Relaxed structures: CdZnSnO4

In CdZnSnO4, every Sn atom was replaced by Si, Ge or Pb. Each began in the structure of CdZnSnO4, and the atoms and the lattice relaxed within its symmetry.

CdZnSnO4 (P2/m), unstable to distortion according to a learned potential, relaxed in PBEsol (VASP):
{"group": "P2/m", "cell": {"a": 5.33, "b": 3.131, "c": 10.07, "beta": 91.33}, "sites": [["Cd", "2n", 0.462, 0.5, 0.1888], ["O", "2m", 0.1466, 0, 0.1919], ["O", "2m", 0.2858, 0, 0.6714], ["O", "2n", 0.2412, 0.5, 0.9568], ["O", "2n", 0.283, 0.5, 0.4233], ["Sn", "1a", 0, 0, 0], ["Sn", "1g", 0.5, 0, 0.5], ["Zn", "2n", 0.0317, 0.5, 0.6883]]}

CdZnGeO4 (P2/m), relaxed in PBEsol (VASP):
{"group": "P2/m", "cell": {"a": 5.252, "b": 2.951, "c": 9.698, "beta": 91.66}, "sites": [["Cd", "2n", 0.4596, 0.5, 0.1844], ["Ge", "1a", 0, 0, 0], ["Ge", "1g", 0.5, 0, 0.5], ["O", "2m", 0.1216, 0, 0.1855], ["O", "2m", 0.3053, 0, 0.6631], ["O", "2n", 0.229, 0.5, 0.9636], ["O", "2n", 0.2943, 0.5, 0.4288], ["Zn", "2n", 0.0344, 0.5, 0.6821]]}

CdZnPbO4 (P2/m), unstable to distortion according to a learned potential, relaxed in PBEsol (VASP):
{"group": "P2/m", "cell": {"a": 5.403, "b": 3.236, "c": 10.271, "beta": 90.89}, "sites": [["Cd", "2n", 0.4606, 0.5, 0.1921], ["O", "2m", 0.1602, 0, 0.1946], ["O", "2m", 0.2692, 0, 0.6743], ["O", "2n", 0.2499, 0.5, 0.9506], ["O", "2n", 0.28, 0.5, 0.4139], ["Pb", "1a", 0, 0, 0], ["Pb", "1g", 0.5, 0, 0.5], ["Zn", "2n", 0.0325, 0.5, 0.6919]]}

CdZnPbO4 (P2/m), held on the lattice of CdZnSnO4, relaxed in r2SCAN (VASP):
{"group": "P2/m", "cell": {"a": 5.342, "b": 3.13, "c": 10.075, "beta": 91.35}, "sites": [["Cd", "2n", 0.4523, 0.5, 0.1877], ["O", "2m", 0.1434, 0, 0.202], ["O", "2m", 0.3, 0, 0.6851], ["O", "2n", 0.2514, 0.5, 0.4342], ["O", "2n", 0.2595, 0.5, 0.961], ["Pb", "1a", 0, 0, 0], ["Pb", "1g", 0.5, 0, 0.5], ["Zn", "2n", 0.0433, 0.5, 0.6858]]}

CdZnPbO4 (P2/m), held on the lattice of CdZnSnO4, relaxed in PBEsol (VASP):
{"group": "P2/m", "cell": {"a": 5.33, "b": 3.131, "c": 10.07, "beta": 91.33}, "sites": [["Cd", "2n", 0.4528, 0.5, 0.1877], ["O", "2m", 0.144, 0, 0.2028], ["O", "2m", 0.2998, 0, 0.6859], ["O", "2n", 0.2493, 0.5, 0.4356], ["O", "2n", 0.2613, 0.5, 0.962], ["Pb", "1a", 0, 0, 0], ["Pb", "1g", 0.5, 0, 0.5], ["Zn", "2n", 0.0428, 0.5, 0.6859]]}
